B7P3As2Sb2 (R3m)

This crystal was modelled from Ga7P3As2Sb2 (R3m; itself made from GaAs by substitution) by replacing Ga by B.

r2SCAN: meta-GGA DFT (our DFT code), gave the structure
G0W0@r2SCAN: many-body GW (VASP), at the r2SCAN geometry

Computing times, on virtual CPUs of a shared AMD EPYC server
Method | k-points | One run
r2SCAN (our DFT code) | 8×8×8 | 2.9 min on 1 CPU
HSE06 (our DFT code) | 4×4×4 | 64 s on 2 CPUs
B3LYP (our DFT code) | 4×4×4 | 60 s on 2 CPUs
G0W0@r2SCAN (VASP) | 4×4×4 | not given
One run is the wall time to compute the 14-atom cell from scratch, at fixed geometry with those k-points, plus any analysis of its bands, orbitals and charges, which differs between methods.

The G0W0@r2SCAN k-mesh misses a band edge, which was reached by a step of 0.09 eV along the r2SCAN bands. Spin-orbit coupling is left out of the properties listed below, though the crystal holds Sb. The formation energy's elemental references include orthorhombic P. For the thermal conductivity, force constants were fitted to randomly displaced supercells, with k-meshes of their own, for the phonons' Boltzmann equation with three-phonon, four-phonon and isotope scattering. The crystal is perfect, ordered and at its 0 K volume, and conduction and scattering by electrons are left out. With r2SCAN or PBEsol, half of about 90 measured crystals came within a fifth and nine in ten within a factor of 2, not counting the softest and most anharmonic, for which no value is given. A random alloy can conduct several times less than an ordered one, and tens of times less if its masses differ widely. A learned potential lacks long-range dipole forces, and is typically 10 to 25% from DFT.

{"space_group": "R3m (No. 160, hexagonal axes)", "abc_angstrom": [3.41, 3.41, 58.543], "angles": [90, 90, 120], "sites": [["P", "3a", 0, 0, 0.2539], ["P", "3a", 0, 0, 0.1034], ["P", "3a", 0, 0, 0.3924], ["B", "3a", 0, 0, 0.0012], ["B", "3a", 0, 0, 0.2873], ["B", "3a", 0, 0, 0.5768], ["B", "3a", 0, 0, 0.8562], ["B", "3a", 0, 0, 0.1363], ["B", "3a", 0, 0, 0.426], ["B", "3a", 0, 0, 0.7152], ["As", "3a", 0, 0, 0.9659], ["As", "3a", 0, 0, 0.6796], ["Sb", "3a", 0, 0, 0.5377], ["Sb", "3a", 0, 0, 0.818]]}

Method | Band gap (eV) | Formation energy (eV/atom) | Volume per atom (Å³) | Mean lattice thermal conductivity at 300 K (W/(m K))
r2SCAN | 0.37 | −0.031 | 14.04 | 149.7
G0W0@r2SCAN | 0.76 | n/a | n/a | n/a

In r2SCAN the gap is indirect; the valence edge is mainly B p and Sb p. The hybrid B3LYP in our DFT code disagrees on the band gap, giving 1.47 eV. PBEsol in our DFT code disagrees on the band gap, giving 0.12 eV.

At 0 K, r2SCAN finds no imaginary vibration at the zone centre.